Relaxed structures: Be2Hg2STe3

In Be2Hg2STe3, every Hg atom was replaced by Zn or Cd. Each began in the structure of Be2Hg2STe3, and the atoms and the lattice relaxed within its symmetry.

Be2Hg2STe3 (Pmm2), relaxed in r2SCAN:
{"group": "Pmm2", "cell": {"a": 4.107, "b": 4.176, "c": 12.223}, "sites": [["Be", "1a", 0, 0, 0.4727], ["Be", "1d", 0.5, 0.5, 0.2488], ["Hg", "1a", 0, 0, 0.0432], ["Hg", "1d", 0.5, 0.5, 0.7371], ["S", "1b", 0, 0.5, 0.1689], ["Te", "1b", 0, 0.5, 0.5814], ["Te", "1c", 0.5, 0, 0.3594], ["Te", "1c", 0.5, 0, 0.8885]]}

Be2Hg2STe3 (Pmm2), relaxed in PBEsol:
{"group": "Pmm2", "cell": {"a": 4.075, "b": 4.143, "c": 12.076}, "sites": [["Be", "1a", 0, 0, 0.4726], ["Be", "1d", 0.5, 0.5, 0.2481], ["Hg", "1a", 0, 0, 0.0441], ["Hg", "1d", 0.5, 0.5, 0.7371], ["S", "1b", 0, 0.5, 0.1694], ["Te", "1b", 0, 0.5, 0.5809], ["Te", "1c", 0.5, 0, 0.3591], ["Te", "1c", 0.5, 0, 0.8887]]}

Be2Zn2STe3 (Pmm2), relaxed in r2SCAN:
{"group": "Pmm2", "cell": {"a": 4.021, "b": 4.044, "c": 11.421}, "sites": [["Be", "1a", 0, 0, 0.4822], ["Be", "1d", 0.5, 0.5, 0.2369], ["S", "1b", 0, 0.5, 0.1458], ["Te", "1b", 0, 0.5, 0.6036], ["Te", "1c", 0.5, 0, 0.3591], ["Te", "1c", 0.5, 0, 0.8901], ["Zn", "1a", 0, 0, 0.0341], ["Zn", "1d", 0.5, 0.5, 0.7482]]}

Be2Cd2STe3 (Pmm2), relaxed in r2SCAN:
{"group": "Pmm2", "cell": {"a": 4.107, "b": 4.175, "c": 12.161}, "sites": [["Be", "1a", 0, 0, 0.473], ["Be", "1d", 0.5, 0.5, 0.248], ["Cd", "1a", 0, 0, 0.0435], ["Cd", "1d", 0.5, 0.5, 0.7386], ["S", "1b", 0, 0.5, 0.1658], ["Te", "1b", 0, 0.5, 0.5828], ["Te", "1c", 0.5, 0, 0.359], ["Te", "1c", 0.5, 0, 0.8892]]}

Be2Cd2STe3 (Pmm2), held on the lattice of Be2Hg2STe3, relaxed in r2SCAN:
{"group": "Pmm2", "cell": {"a": 4.107, "b": 4.176, "c": 12.223}, "sites": [["Be", "1a", 0, 0, 0.4732], ["Be", "1d", 0.5, 0.5, 0.2482], ["Cd", "1a", 0, 0, 0.0433], ["Cd", "1d", 0.5, 0.5, 0.7386], ["S", "1b", 0, 0.5, 0.1657], ["Te", "1b", 0, 0.5, 0.583], ["Te", "1c", 0.5, 0, 0.3591], ["Te", "1c", 0.5, 0, 0.8891]]}

Be2Cd2STe3 (Pmm2), held on the lattice of Be2Hg2STe3, relaxed in PBEsol:
{"group": "Pmm2", "cell": {"a": 4.075, "b": 4.143, "c": 12.076}, "sites": [["Be", "1a", 0, 0, 0.4731], ["Be", "1d", 0.5, 0.5, 0.2475], ["Cd", "1a", 0, 0, 0.0438], ["Cd", "1d", 0.5, 0.5, 0.7385], ["S", "1b", 0, 0.5, 0.1663], ["Te", "1b", 0, 0.5, 0.5826], ["Te", "1c", 0.5, 0, 0.3589], ["Te", "1c", 0.5, 0, 0.8892]]}
